Relaxed structures: Sn4S5Te3

In Sn4S5Te3, every Sn atom was replaced by Ti, V or Zr. Each began in the structure of Sn4S5Te3, and the atoms and the lattice relaxed within its symmetry.

Sn4S5Te3 (P3m1), relaxed in rVV10 (our DFT code):
{"group": "P3m1", "cell": {"a": 3.894, "c": 24.715}, "sites": [["S", "1a", 0, 0, 0.272], ["S", "1a", 0, 0, 0.4994], ["S", "1a", 0, 0, 0.7252], ["S", "1b", "1/3", "2/3", 0.6162], ["S", "1c", "2/3", "1/3", 0.3891], ["Sn", "1b", "1/3", "2/3", 0.3314], ["Sn", "1b", "1/3", "2/3", 0.7835], ["Sn", "1c", "2/3", "1/3", 0.0709], ["Sn", "1c", "2/3", "1/3", 0.5579], ["Te", "1a", 0, 0, 0.9917], ["Te", "1b", "1/3", "2/3", 0.1487], ["Te", "1c", "2/3", "1/3", 0.8641]]}

Sn4S5Te3 (P3m1), relaxed in BEEF-vdW (VASP) (doubtful: it relaxed to a cell whose proportions differ from the given one's by over 8%):
{"group": "P3m1", "cell": {"a": 3.873, "c": 26.776}, "sites": [["S", "1a", 0, 0, 0.2732], ["S", "1a", 0, 0, 0.5056], ["S", "1a", 0, 0, 0.737], ["S", "1b", "1/3", "2/3", 0.6123], ["S", "1c", "2/3", "1/3", 0.3801], ["Sn", "1b", "1/3", "2/3", 0.3271], ["Sn", "1b", "1/3", "2/3", 0.7905], ["Sn", "1c", "2/3", "1/3", 0.0675], ["Sn", "1c", "2/3", "1/3", 0.5589], ["Te", "1a", 0, 0, 0.9957], ["Te", "1b", "1/3", "2/3", 0.1388], ["Te", "1c", "2/3", "1/3", 0.8633]]}

Sn4S5Te3 (P3m1), relaxed in r2SCAN+D3(BJ) (our DFT code):
{"group": "P3m1", "cell": {"a": 3.82, "c": 24.999}, "sites": [["S", "1a", 0, 0, 0.2723], ["S", "1a", 0, 0, 0.5019], ["S", "1a", 0, 0, 0.7305], ["S", "1b", "1/3", "2/3", 0.6144], ["S", "1c", "2/3", "1/3", 0.385], ["Sn", "1b", "1/3", "2/3", 0.3292], ["Sn", "1b", "1/3", "2/3", 0.7871], ["Sn", "1c", "2/3", "1/3", 0.0701], ["Sn", "1c", "2/3", "1/3", 0.5582], ["Te", "1a", 0, 0, 0.9953], ["Te", "1b", "1/3", "2/3", 0.1442], ["Te", "1c", "2/3", "1/3", 0.8617]]}

Ti4S5Te3 (P3m1), relaxed in rVV10 (our DFT code):
{"group": "P3m1", "cell": {"a": 3.564, "c": 25.035}, "sites": [["S", "1a", 0, 0, 0.2738], ["S", "1a", 0, 0, 0.5022], ["S", "1a", 0, 0, 0.7313], ["S", "1b", "1/3", "2/3", 0.612], ["S", "1c", "2/3", "1/3", 0.3839], ["Te", "1a", 0, 0, 0.9996], ["Te", "1b", "1/3", "2/3", 0.1476], ["Te", "1c", "2/3", "1/3", 0.8582], ["Ti", "1b", "1/3", "2/3", 0.3297], ["Ti", "1b", "1/3", "2/3", 0.7809], ["Ti", "1c", "2/3", "1/3", 0.0738], ["Ti", "1c", "2/3", "1/3", 0.557]]}

Ti4S5Te3 (P3m1), relaxed in BEEF-vdW (VASP):
{"group": "P3m1", "cell": {"a": 3.551, "c": 26.436}, "sites": [["S", "1a", 0, 0, 0.2735], ["S", "1a", 0, 0, 0.5064], ["S", "1a", 0, 0, 0.739], ["S", "1b", "1/3", "2/3", 0.6099], ["S", "1c", "2/3", "1/3", 0.3772], ["Te", "1a", 0, 0, 0.002], ["Te", "1b", "1/3", "2/3", 0.1417], ["Te", "1c", "2/3", "1/3", 0.8586], ["Ti", "1b", "1/3", "2/3", 0.3259], ["Ti", "1b", "1/3", "2/3", 0.7858], ["Ti", "1c", "2/3", "1/3", 0.072], ["Ti", "1c", "2/3", "1/3", 0.558]]}

V4S5Te3 (P3m1), spin-polarized, relaxed in BEEF-vdW (VASP):
{"group": "P3m1", "cell": {"a": 3.414, "c": 26.253}, "sites": [["S", "1a", 0, 0, 0.2715], ["S", "1a", 0, 0, 0.5048], ["S", "1a", 0, 0, 0.738], ["S", "1b", "1/3", "2/3", 0.6096], ["S", "1c", "2/3", "1/3", 0.3764], ["Te", "1a", 0, 0, 0.0052], ["Te", "1b", "1/3", "2/3", 0.1437], ["Te", "1c", "2/3", "1/3", 0.859], ["V", "1b", "1/3", "2/3", 0.3244], ["V", "1b", "1/3", "2/3", 0.7859], ["V", "1c", "2/3", "1/3", 0.0744], ["V", "1c", "2/3", "1/3", 0.5571]]}

V4S5Te3 (P3m1), spin-polarized, relaxed in r2SCAN+D3(BJ) (our DFT code):
{"group": "P3m1", "cell": {"a": 3.393, "c": 24.818}, "sites": [["S", "1a", 0, 0, 0.274], ["S", "1a", 0, 0, 0.501], ["S", "1a", 0, 0, 0.7303], ["S", "1b", "1/3", "2/3", 0.611], ["S", "1c", "2/3", "1/3", 0.384], ["Te", "1a", 0, 0, 0.0024], ["Te", "1b", "1/3", "2/3", 0.1483], ["Te", "1c", "2/3", "1/3", 0.8576], ["V", "1b", "1/3", "2/3", 0.3295], ["V", "1b", "1/3", "2/3", 0.7806], ["V", "1c", "2/3", "1/3", 0.0755], ["V", "1c", "2/3", "1/3", 0.5559]]}

Zr4S5Te3 (P3m1), relaxed in BEEF-vdW (VASP):
{"group": "P3m1", "cell": {"a": 3.787, "c": 26.777}, "sites": [["S", "1a", 0, 0, 0.2738], ["S", "1a", 0, 0, 0.5068], ["S", "1a", 0, 0, 0.7393], ["S", "1b", "1/3", "2/3", 0.6119], ["S", "1c", "2/3", "1/3", 0.379], ["Te", "1a", 0, 0, 0.9966], ["Te", "1b", "1/3", "2/3", 0.1388], ["Te", "1c", "2/3", "1/3", 0.8616], ["Zr", "1b", "1/3", "2/3", 0.3267], ["Zr", "1b", "1/3", "2/3", 0.7884], ["Zr", "1c", "2/3", "1/3", 0.0678], ["Zr", "1c", "2/3", "1/3", 0.5592]]}

Zr4S5Te3 (P3m1), relaxed in r2SCAN+D3(BJ) (our DFT code):
{"group": "P3m1", "cell": {"a": 3.768, "c": 25.212}, "sites": [["S", "1a", 0, 0, 0.2723], ["S", "1a", 0, 0, 0.5031], ["S", "1a", 0, 0, 0.7332], ["S", "1b", "1/3", "2/3", 0.6138], ["S", "1c", "2/3", "1/3", 0.3831], ["Te", "1a", 0, 0, 0.996], ["Te", "1b", "1/3", "2/3", 0.1449], ["Te", "1c", "2/3", "1/3", 0.8616], ["Zr", "1b", "1/3", "2/3", 0.328], ["Zr", "1b", "1/3", "2/3", 0.785], ["Zr", "1c", "2/3", "1/3", 0.0706], ["Zr", "1c", "2/3", "1/3", 0.5583]]}

Ti4S5Te3 (P3m1), held on the lattice of Sn4S5Te3, relaxed in rVV10 (our DFT code):
{"group": "P3m1", "cell": {"a": 3.894, "c": 24.715}, "sites": [["S", "1a", 0, 0, 0.2783], ["S", "1a", 0, 0, 0.5087], ["S", "1a", 0, 0, 0.7372], ["S", "1b", "1/3", "2/3", 0.6078], ["S", "1c", "2/3", "1/3", 0.3776], ["Te", "1a", 0, 0, 0.0041], ["Te", "1b", "1/3", "2/3", 0.1428], ["Te", "1c", "2/3", "1/3", 0.8541], ["Ti", "1b", "1/3", "2/3", 0.3288], ["Ti", "1b", "1/3", "2/3", 0.7793], ["Ti", "1c", "2/3", "1/3", 0.0738], ["Ti", "1c", "2/3", "1/3", 0.5576]]}

Ti4S5Te3 (P3m1), held on the lattice of Sn4S5Te3, relaxed in BEEF-vdW (VASP) (doubtful: it relaxed to a cell whose proportions differ from the given one's by over 8%):
{"group": "P3m1", "cell": {"a": 3.873, "c": 26.787}, "sites": [["S", "1a", 0, 0, 0.2834], ["S", "1a", 0, 0, 0.5113], ["S", "1a", 0, 0, 0.7387], ["S", "1b", "1/3", "2/3", 0.6026], ["S", "1c", "2/3", "1/3", 0.3748], ["Te", "1a", 0, 0, 0.0125], ["Te", "1b", "1/3", "2/3", 0.14], ["Te", "1c", "2/3", "1/3", 0.8462], ["Ti", "1b", "1/3", "2/3", 0.3297], ["Ti", "1b", "1/3", "2/3", 0.7777], ["Ti", "1c", "2/3", "1/3", 0.0765], ["Ti", "1c", "2/3", "1/3", 0.5566]]}
